Triclinic Zr2Ti2Nb2Ni9 from first principles

Zr2Ti2Nb2Ni9 was modelled from Ti2Ni3 (C2/m) by replacing 66.7% of the Ti by Nb in an ordered pattern, then replacing 50% of the Nb by Zr in an ordered pattern.

The geometry is from r2SCAN (our DFT code, 500 eV cutoff). Single-point runs followed with the hybrid HSE06 (our DFT code). Values from PBEsol (our DFT code) and the machine-learned potential MACE-MPA-0 follow a separate relaxation.

Computing times, on virtual CPUs of a shared AMD EPYC server
Method | k-points | One run
r2SCAN (our DFT code) | 6×6×6 | 3.6 min on 2 CPUs
r2SCAN (VASP) | 6×6×6 | not given
PBEsol (our DFT code) | 6×6×6 | 2.3 min on 2 CPUs
r2SCAN (our DFT code, second run) | 6×6×6 | 2.9 min on 2 CPUs
HSE06 (our DFT code) | 6×6×6 | 3.7 min on 12 CPUs
MACE-MPA-0 | n/a | under 1 s on 1 CPU
One run is the wall time to compute the 15-atom cell from scratch, at fixed geometry with those k-points, plus any analysis of its bands, orbitals and charges, which differs between methods.

The properties listed below are for a state with no moment on Ni. HSE06 tends to make a metal's bands too wide and its moments too large, so a GGA is often nearer to measurement. The density of states is a broadened average over interpolated bands, and can be 20% or more from the value at the Fermi level itself.

Triclinic, P1 (No. 1), with a = 6.003 Å, b = 6.031 Å, c = 7.057 Å, α = 64.8°, β = 64.9°, γ = 90.0°
Zr (0.784, 0.425, 0.000), (0.111, 0.754, 0.332)
Nb (0.448, 0.089, 0.668), (0.551, 0.907, 0.339)
Ti (0.237, 0.571, 0.992), (0.890, 0.225, 0.667)
Ni (0.994, 0.997, 0.994), (0.660, 0.675, 0.670), (0.321, 0.327, 0.336), (0.398, 0.204, 0.993), (0.074, 0.868, 0.668), (0.724, 0.527, 0.343), (0.602, 0.813, 0.999), (0.270, 0.469, 0.665), (0.936, 0.146, 0.334)

Property | r2SCAN | HSE06 | PBEsol | MACE-MPA-0
Formation energy (eV/atom) | −0.220 | n/a | −0.265 | −0.246
Volume per atom (Å³) | 13.61 | n/a | 13.37 | 13.91
Density of states within 0.4 eV of E_F (states/eV per atom) | 0.84 | 0.63 | 0.89 | n/a

It has no band gap in r2SCAN. It has none in HSE06 either.

Its r2SCAN energy of mixing from Ti2Nb4Ni9 and Zr4Ti2Ni9 in the Cm structure is +7 meV/atom.